Relaxed structures: TiNbAlC

A uniaxial stress strained TiNbAlC along [0001]. Positive strain is tensile. The atoms and the rest of the lattice relaxed, so that the only stress is the imposed one.

TiNbAlC (P-3m1), +1.2% uniaxial strain along [0001], relaxed in r2SCAN (VASP):
{"group": "P-3m1", "cell": {"a": 3.071, "c": 14.029}, "sites": [["Al", "2d", "1/3", "2/3", 0.2464], ["C", "1a", 0, 0, 0], ["C", "1b", 0, 0, 0.5], ["Nb", "2d", "1/3", "2/3", 0.5904], ["Ti", "2d", "1/3", "2/3", 0.9178]]}

TiNbAlC (P-3m1), +1.2% uniaxial strain along [0001], relaxed in PBE (VASP):
{"group": "P-3m1", "cell": {"a": 3.083, "c": 14.038}, "sites": [["Al", "2d", "1/3", "2/3", 0.2463], ["C", "1a", 0, 0, 0], ["C", "1b", 0, 0, 0.5], ["Nb", "2d", "1/3", "2/3", 0.5897], ["Ti", "2d", "1/3", "2/3", 0.9182]]}

TiNbAlC (P-3m1), +2.4% uniaxial strain along [0001], relaxed in r2SCAN (VASP):
{"group": "P-3m1", "cell": {"a": 3.064, "c": 14.195}, "sites": [["Al", "2d", "1/3", "2/3", 0.2468], ["C", "1a", 0, 0, 0], ["C", "1b", 0, 0, 0.5], ["Nb", "2d", "1/3", "2/3", 0.59], ["Ti", "2d", "1/3", "2/3", 0.9183]]}

TiNbAlC (P-3m1), +2.4% uniaxial strain along [0001], relaxed in PBE (VASP):
{"group": "P-3m1", "cell": {"a": 3.076, "c": 14.205}, "sites": [["Al", "2d", "1/3", "2/3", 0.2467], ["C", "1a", 0, 0, 0], ["C", "1b", 0, 0, 0.5], ["Nb", "2d", "1/3", "2/3", 0.5892], ["Ti", "2d", "1/3", "2/3", 0.9187]]}

TiNbAlC (P-3m1), +3.6% uniaxial strain along [0001], relaxed in r2SCAN (VASP):
{"group": "P-3m1", "cell": {"a": 3.058, "c": 14.362}, "sites": [["Al", "2d", "1/3", "2/3", 0.2472], ["C", "1a", 0, 0, 0], ["C", "1b", 0, 0, 0.5], ["Nb", "2d", "1/3", "2/3", 0.5895], ["Ti", "2d", "1/3", "2/3", 0.9188]]}

TiNbAlC (P-3m1), +3.6% uniaxial strain along [0001], relaxed in PBE (VASP):
{"group": "P-3m1", "cell": {"a": 3.07, "c": 14.371}, "sites": [["Al", "2d", "1/3", "2/3", 0.2471], ["C", "1a", 0, 0, 0], ["C", "1b", 0, 0, 0.5], ["Nb", "2d", "1/3", "2/3", 0.5888], ["Ti", "2d", "1/3", "2/3", 0.9192]]}

TiNbAlC (P-3m1), +3.6% uniaxial strain along [0001], other dimensions held, relaxed in r2SCAN (VASP):
{"group": "P-3m1", "cell": {"a": 3.078, "c": 14.362}, "sites": [["Al", "2d", "1/3", "2/3", 0.2474], ["C", "1a", 0, 0, 0], ["C", "1b", 0, 0, 0.5], ["Nb", "2d", "1/3", "2/3", 0.5891], ["Ti", "2d", "1/3", "2/3", 0.9191]]}

TiNbAlC (P-3m1), +3.6% uniaxial strain along [0001], other dimensions held, relaxed in PBE (VASP):
{"group": "P-3m1", "cell": {"a": 3.09, "c": 14.371}, "sites": [["Al", "2d", "1/3", "2/3", 0.2473], ["C", "1a", 0, 0, 0], ["C", "1b", 0, 0, 0.5], ["Nb", "2d", "1/3", "2/3", 0.5883], ["Ti", "2d", "1/3", "2/3", 0.9194]]}
